Relaxed structures: PdSe2

Biaxial strain was applied to PdSe2 in the (010) plane. Positive strain is tensile. The atoms and the rest of the lattice relaxed, so that the only stress is the imposed one.

PdSe2 (Pa-3), relaxed in r2SCAN+rVV10 (VASP):
{"group": "Pa-3", "cell": {"a": 6.212}, "sites": [["Pd", "4b", 0, 0, 0.5], ["Se", "8c", 0.1115, 0.1115, 0.1115]]}

PdSe2 (Pa-3), -1.5% biaxial strain in the (010) plane, relaxed in r2SCAN+rVV10 (VASP):
{"group": "Pbca", "cell": {"a": 6.119, "b": 6.119, "c": 6.472}, "sites": [["Pd", "4a", 0, 0, 0], ["Se", "8c", 0.1121, 0.1133, 0.6072]]}

PdSe2 (Pa-3), -1.5% biaxial strain in the (010) plane, relaxed in rev-vdW-DF2 (VASP):
{"group": "Pbca", "cell": {"a": 6.133, "b": 6.133, "c": 6.389}, "sites": [["Pd", "4a", 0, 0, 0], ["Se", "8c", 0.1141, 0.1148, 0.6141]]}

PdSe2 (Pa-3), +1.5% biaxial strain in the (010) plane, relaxed in r2SCAN+rVV10 (VASP):
{"group": "Pbca", "cell": {"a": 6.086, "b": 6.305, "c": 6.305}, "sites": [["Pd", "4a", 0, 0, 0], ["Se", "8c", 0.1116, 0.1112, 0.3895]]}

PdSe2 (Pa-3), +1.5% biaxial strain in the (010) plane, relaxed in rev-vdW-DF2 (VASP):
{"group": "Pbca", "cell": {"a": 6.114, "b": 6.32, "c": 6.32}, "sites": [["Pd", "4a", 0, 0, 0], ["Se", "8c", 0.1136, 0.1144, 0.3862]]}

PdSe2 (Pa-3), +3% biaxial strain in the (010) plane, relaxed in r2SCAN+rVV10 (VASP):
{"group": "Pbca", "cell": {"a": 5.995, "b": 6.398, "c": 6.398}, "sites": [["Pd", "4a", 0, 0, 0], ["Se", "8c", 0.1109, 0.111, 0.3906]]}

PdSe2 (Pa-3), +3% biaxial strain in the (010) plane, relaxed in rev-vdW-DF2 (VASP):
{"group": "Pbca", "cell": {"a": 6.023, "b": 6.413, "c": 6.413}, "sites": [["Pd", "4a", 0, 0, 0], ["Se", "8c", 0.1122, 0.1141, 0.3873]]}

PdSe2 (Pa-3), +3% biaxial strain in the (010) plane, other dimensions held, relaxed in r2SCAN+rVV10 (VASP):
{"group": "Pbca", "cell": {"a": 6.212, "b": 6.398, "c": 6.398}, "sites": [["Pd", "4a", 0, 0, 0], ["Se", "8c", 0.111, 0.1092, 0.3915]]}

PdSe2 (Pa-3), +3% biaxial strain in the (010) plane, other dimensions held, relaxed in rev-vdW-DF2 (VASP):
{"group": "Pbca", "cell": {"a": 6.226, "b": 6.413, "c": 6.413}, "sites": [["Pd", "4a", 0, 0, 0], ["Se", "8c", 0.1128, 0.1121, 0.3885]]}
